Relaxed structures: WMoGeSi3

A uniaxial stress strained WMoGeSi3 along [001]. Positive strain is tensile. Indices refer to the conventional cell of the ordered crystal (Amm2). The atoms and the rest of the lattice relaxed, so that the only stress is the imposed one.

WMoGeSi3 (Amm2), -0.75% uniaxial strain along [001], relaxed in PBE:
{"group": "Amm2", "cell": {"a": 4.609, "b": 4.606, "c": 7.909}, "sites": [["Ge", "2b", 0.5, 0, 0.1667], ["Mo", "2b", 0.5, 0, 0.5006], ["Si", "2a", 0, 0, 0.3377], ["Si", "2a", 0, 0, 0.6639], ["Si", "2b", 0.5, 0, 0.8349], ["W", "2a", 0, 0, 0.9962]]}

WMoGeSi3 (Amm2), -1.5% uniaxial strain along [001], relaxed in PBE:
{"group": "Amm2", "cell": {"a": 4.615, "b": 4.612, "c": 7.849}, "sites": [["Ge", "2b", 0.5, 0, 0.1667], ["Mo", "2b", 0.5, 0, 0.5007], ["Si", "2a", 0, 0, 0.3375], ["Si", "2a", 0, 0, 0.664], ["Si", "2b", 0.5, 0, 0.8346], ["W", "2a", 0, 0, 0.9965]]}

WMoGeSi3 (Amm2), -2.25% uniaxial strain along [001], relaxed in PBE:
{"group": "Amm2", "cell": {"a": 4.622, "b": 4.618, "c": 7.789}, "sites": [["Ge", "2b", 0.5, 0, 0.1667], ["Mo", "2b", 0.5, 0, 0.5007], ["Si", "2a", 0, 0, 0.3373], ["Si", "2a", 0, 0, 0.6641], ["Si", "2b", 0.5, 0, 0.8344], ["W", "2a", 0, 0, 0.9967]]}

WMoGeSi3 (Amm2), -2.25% uniaxial strain along [001], other dimensions held, relaxed in PBE:
{"group": "Amm2", "cell": {"a": 4.602, "b": 4.6, "c": 7.789}, "sites": [["Ge", "2b", 0.5, 0, 0.1668], ["Mo", "2b", 0.5, 0, 0.5007], ["Si", "2a", 0, 0, 0.3372], ["Si", "2a", 0, 0, 0.6642], ["Si", "2b", 0.5, 0, 0.8343], ["W", "2a", 0, 0, 0.9967]]}
